Relaxed structures: OsReO6

Biaxial strain was applied to a sheet of OsReO6 in its plane. Positive strain is tensile. Only the atoms relaxed in the strained cells.

A sheet of OsReO6, spin-polarized, relaxed in r2SCAN (VASP):
8
Lattice="3.7833 0 0 0 3.7489 0 0 0 19.2306" pbc="T T F"
O 0 0 6.523
Os 0 0 8.254
O 0 1.874 8.395
O 1.892 0 8.847
O 0 0 10.547
O 1.892 1.874 10.874
Re 1.892 0 11.022
O 1.892 0 12.71

A sheet of OsReO6, spin-polarized, relaxed in PBEsol (VASP):
8
Lattice="3.7888 0 0 0 3.7478 0 0 0 19.2306" pbc="T T F"
O 0 0 6.54
Os 0 0 8.278
O 0 1.874 8.405
O 1.894 0 8.849
O 0 0 10.516
O 1.894 1.874 10.869
Re 1.894 0 11.006
O 1.894 0 12.707

A sheet of OsReO6, +0.8% biaxial strain in its plane, spin-polarized, relaxed in r2SCAN (VASP):
8
Lattice="3.8126 0 0 0 3.779 0 0 0 19.2306" pbc="T T F"
O 0 0 6.537
Os 0 0 8.267
O 0 1.889 8.407
O 1.906 0 8.848
O 0 0 10.546
O 1.906 1.889 10.866
Re 1.906 0 11.006
O 1.906 0 12.694

A sheet of OsReO6, +0.8% biaxial strain in its plane, spin-polarized, relaxed in PBEsol (VASP):
8
Lattice="3.819 0 0 0 3.7777 0 0 0 19.2306" pbc="T T F"
O 0 0 6.556
Os 0 0 8.292
O 0 1.889 8.417
O 1.91 0 8.849
O 0 0 10.518
O 1.91 1.889 10.859
Re 1.91 0 10.99
O 1.91 0 12.691

A sheet of OsReO6, +1.6% biaxial strain in its plane, spin-polarized, relaxed in r2SCAN (VASP):
8
Lattice="3.8428 0 0 0 3.8089 0 0 0 19.2306" pbc="T T F"
O 0 0 6.552
Os 0 0 8.281
O 0 1.904 8.419
O 1.921 0 8.847
O 0 0 10.546
O 1.921 1.904 10.858
Re 1.921 0 10.991
O 1.921 0 12.678

A sheet of OsReO6, +1.6% biaxial strain in its plane, spin-polarized, relaxed in PBEsol (VASP):
8
Lattice="3.8493 0 0 0 3.8077 0 0 0 19.2306" pbc="T T F"
O 0 0 6.571
Os 0 0 8.306
O 0 1.904 8.43
O 1.925 0 8.847
O 0 0 10.519
O 1.925 1.904 10.849
Re 1.925 0 10.974
O 1.925 0 12.675

A sheet of OsReO6, +3.2% biaxial strain in its plane, spin-polarized, relaxed in r2SCAN (VASP):
8
Lattice="3.9034 0 0 0 3.8689 0 0 0 19.2306" pbc="T T F"
O 0 0 6.585
Os 0 0 8.312
O 0 1.934 8.444
O 1.952 0 8.843
O 0 0 10.539
O 1.952 1.934 10.839
Re 1.952 0 10.961
O 1.952 0 12.648

A sheet of OsReO6, +3.2% biaxial strain in its plane, spin-polarized, relaxed in PBEsol (VASP):
8
Lattice="3.9099 0 0 0 3.8676 0 0 0 19.2306" pbc="T T F"
O 0 0 6.6
Os 0 0 8.334
O 0 1.934 8.455
O 1.955 0 8.841
O 0 0 10.518
O 1.955 1.934 10.83
Re 1.955 0 10.946
O 1.955 0 12.646
